Computed properties of Cu2TiTe3 (Imm2)

Cu2TiTe3 was built from Cu2SnTe3 (Imm2) by replacing Sn by Ti.

We optimised the atoms and lattice with plane-wave r2SCAN, keeping the symmetry. For comparison we relaxed it with the hybrid HSE06, PBEsol and the machine-learned potential SevenNet-0.

Computing times, on virtual CPUs of a shared AMD EPYC server
Method | k-points | One run
r2SCAN | 9×9×9 | 3.7 min on 1 CPU
PBEsol | 9×9×9 | 2.5 min on 1 CPU
HSE06 | 9×9×9 | 99 s on 16 CPUs
SevenNet-0 | n/a | under 1 s on 1 CPU
One run is the wall time to compute the 6-atom cell from scratch, at fixed geometry with those k-points, plus any analysis of its bands, orbitals and charges, which differs between methods.

Spin-orbit coupling is left out of the properties listed below, though the crystal holds Te.

The crystal is orthorhombic (Imm2). Its primitive cell in POSCAR format:
Cu2TiTe3
1.0
-4.2847 0 0
0 0 -6.0541
2.1424 -6.2875 -3.027
Cu Ti Te
2 1 3
Direct
0.6695 0.3319 0.3389
0.3305 0.6708 0.6611
0 0.0203 0
0.5 0.7511 0
0.8304 0.4352 0.6608
0.1696 0.096 0.3392

Ti has 4 Te at 2.60 to 2.69 Å; Cu has 4 Te at 2.57 to 2.61 Å.

At 0 K, r2SCAN finds no imaginary vibration at the zone centre.

Property | r2SCAN | HSE06 | PBEsol | SevenNet-0
Band gap (eV) | 0.33 | 1.02 | 0.13 | n/a
Formation energy (eV/atom) | −0.331 | −0.385 | −0.182 | −0.270
Volume per atom (Å³) | 27.18 | 27.59 | 26.32 | 27.83
Bulk modulus (GPa) | n/a | n/a | 60 | 42
Harmonic-mean hole mass (m_e) | 0.50 | n/a | n/a | n/a
Shear modulus (GPa) | n/a | n/a | 8 | 8
Debye temperature from elasticity (K) | n/a | n/a | 133 | 131
Highest TO phonon at Γ (cm⁻¹) | 280 | n/a | 280 | 225

In r2SCAN the gap is indirect; the valence edge is mainly Te p and Cu d; the conduction edge is mainly Ti d.

A sample of this composition has been made, with a cell that fits C2/m (Kleyn et al., 1997).